Relaxed structures: NbB

In NbB, every B atom was replaced by Al or Ga. Each began in the structure of NbB, and the atoms and the lattice relaxed within its symmetry.

NbB (Cmcm), relaxed in LDA (VASP):
{"group": "Cmcm", "cell": {"a": 3.274, "b": 8.683, "c": 3.144}, "sites": [["B", "4c", 0, 0.4421, 0.75], ["Nb", "4c", 0, 0.1457, 0.75]]}

NbB (Cmcm), relaxed in r2SCAN+SOC (our DFT code):
{"group": "Cmcm", "cell": {"a": 3.298, "b": 8.746, "c": 3.167}, "sites": [["B", "4c", 0, 0.4417, 0.75], ["Nb", "4c", 0, 0.1452, 0.75]]}

NbAl (Cmcm), relaxed in r2SCAN (our DFT code):
{"group": "Cmcm", "cell": {"a": 3.441, "b": 10.122, "c": 3.87}, "sites": [["Al", "4c", 0, 0.4232, 0.25], ["Nb", "4c", 0, 0.1587, 0.25]]}

NbAl (Cmcm), relaxed in PBEsol (our DFT code):
{"group": "Cmcm", "cell": {"a": 3.392, "b": 10.114, "c": 3.868}, "sites": [["Al", "4c", 0, 0.4234, 0.25], ["Nb", "4c", 0, 0.1602, 0.25]]}

NbAl (Cmcm), relaxed in r2SCAN-L (VASP):
{"group": "Cmcm", "cell": {"a": 3.437, "b": 10.103, "c": 3.87}, "sites": [["Al", "4c", 0, 0.4235, 0.25], ["Nb", "4c", 0, 0.1584, 0.25]]}

NbGa (Cmcm), relaxed in LDA (VASP):
{"group": "Cmcm", "cell": {"a": 3.501, "b": 9.812, "c": 3.706}, "sites": [["Ga", "4c", 0, 0.4209, 0.25], ["Nb", "4c", 0, 0.155, 0.25]]}

NbGa (Cmcm), relaxed in r2SCAN+SOC (our DFT code):
{"group": "Cmcm", "cell": {"a": 3.543, "b": 9.926, "c": 3.749}, "sites": [["Ga", "4c", 0, 0.4211, 0.25], ["Nb", "4c", 0, 0.1554, 0.25]]}

NbGa (Cmcm), relaxed in r2SCAN-L (VASP):
{"group": "Cmcm", "cell": {"a": 3.54, "b": 9.95, "c": 3.76}, "sites": [["Ga", "4c", 0, 0.4212, 0.25], ["Nb", "4c", 0, 0.1557, 0.25]]}
